Crystal record: WAlS4 (P21/c)

This crystal was modelled from WAlO4 (P21/c) by replacing O by S.

How was it computed?
The geometry is from PBEsol (our DFT code, 420 eV cutoff) under symmetry constraints. Values from the hybrid HSE06 (our DFT code) and the machine-learned potential PET-OMAD-S follow a separate relaxation.

Computing times, on virtual CPUs of a shared AMD EPYC server
Method | k-points | One run
PBEsol (our DFT code) | 7×7×6 | 77 s on 1 CPU
r2SCAN (our DFT code) | 7×7×6 | 77 s on 1 CPU
HSE06 (our DFT code) | 7×7×6 | 3.1 min on 8 CPUs
PET-OMAD-S | n/a | under 1 s on 1 CPU
One run is the wall time to compute the 12-atom cell from scratch, at fixed geometry with those k-points, plus any analysis of its bands, orbitals and charges, which differs between methods.

The formation energy's elemental references include the S8 molecule. HSE06 tends to make a metal's bands too wide and its moments too large, so a GGA is often nearer to measurement. The density of states is a broadened average over interpolated bands, and can be 20% or more from the value at the Fermi level itself. A review of the runs doubts the band gap and density of states from HSE06 (our DFT code) and HSE06 (VASP), as a missing or small moment may come from starting with too little spin, or none.

Where are the atoms?
The crystal is monoclinic (P21/c). Its primitive cell in extended XYZ format, in Å:
12
Lattice="6.8131 0 -0.3319 0 5.182 0 -2.97 0 6.1675" pbc="T T T"
S -1.219 3.934 5.052
S 5.063 1.248 0.783
S 3.577 1.343 3.867
S 0.266 3.839 1.969
S 1.696 1.359 0.999
S 2.147 3.823 4.837
S 3.632 3.95 1.753
S 0.211 1.232 4.083
Al -1.485 2.591 3.084
Al 0 0 0
W 3.407 2.591 -0.166
W 1.922 0 2.918

What does the calculation predict?
Formation energy (eV/atom): PBEsol gives −0.641, HSE06 gives −0.567
Volume per atom (Å³): PBEsol gives 17.72, HSE06 gives 18.30, PET-OMAD-S gives 17.70
Bulk modulus (GPa): PBEsol gives 80, PET-OMAD-S gives 49
Density of states within 0.4 eV of E_F (states/eV per atom): PBEsol gives 0.43, HSE06 gives 0.32
Shear modulus (GPa): PBEsol gives 55, PET-OMAD-S gives 50
Debye temperature from elasticity (K): PBEsol gives 408, PET-OMAD-S gives 384

It has no band gap in PBEsol, and the states at the Fermi level are mainly W d and S p. It has none in HSE06 either. The hybrid HSE06 in the program VASP has no result, as it failed a test of convergence.

What is known of its stability?
At 0 K, PBEsol finds no imaginary vibration at the zone centre.